Computed properties of Eu4AgAuGe2 (P4/mmm)

Eu4AgAuGe2 was modelled from Eu2AgGe (Fm-3m) by making a 1 + 1 superlattice of Ag and Au (001) planes (on the ordered crystal's own axes).

How was it computed?
Structure relaxed by PBEsol in the program VASP. Also run on that structure: r2SCAN (VASP). Relaxed separately: the machine-learned potential SevenNet-l3i5.

Computing times, on virtual CPUs of a shared Intel Xeon server
Method | k-points | One run
PBEsol (VASP) | 8×8×6 | 7.4 min on 16 CPUs
r2SCAN (VASP) | 8×8×6 | 48 min on 16 CPUs
SevenNet-l3i5 | n/a | under 1 s on 1 CPU
One run is the wall time to compute the 8-atom cell from scratch, at fixed geometry with those k-points, plus any analysis of its bands, orbitals and charges, which differs between methods.

PBEsol: Without U the 4f levels lie too near the Fermi level. r2SCAN: Without U the 4f levels lie too near the Fermi level. The density of states is a broadened average over interpolated bands, and can be 20% or more from the value at the Fermi level itself. Bulk Eu4AgAuGe2 (1 + 1 superlattice) was computed with parallel spins. At its relaxed geometry under PBEsol, one antiparallel start ends within 15 meV per magnetic atom, so the true order is left open. The k-mesh alone can make changes of about 3% in the density of states, so its trend here is hardly resolved.

Where are the atoms?
Tetragonal, P4/mmm (No. 123), with a = 5.162 Å, c = 7.316 Å
Ge 1a (0, 0, 0), 1d (1/2, 1/2, 1/2)
Au 1c (1/2, 1/2, 0)
Ag 1b (0, 0, 1/2)
Eu 4i (0, 1/2, 0.246)

What does the calculation predict?
Property | PBEsol | SevenNet-l3i5 | r2SCAN
Formation energy (eV/atom) | −0.646 | −0.614 | n/a
Spin moment per atom (μB) | 3.38 | n/a | 3.40
Volume per atom (Å³) | 24.36 | 26.51 | n/a
Bulk modulus (GPa) | n/a | 49 | n/a
Density of states within 0.4 eV of E_F (states/eV per atom) | 3.69 | n/a | 3.15

It has no band gap in PBEsol, and the states at the Fermi level are mainly Eu f.

What is known of its stability?
At 0 K, SevenNet-l3i5 finds no imaginary vibration in a supercell of 64 atoms.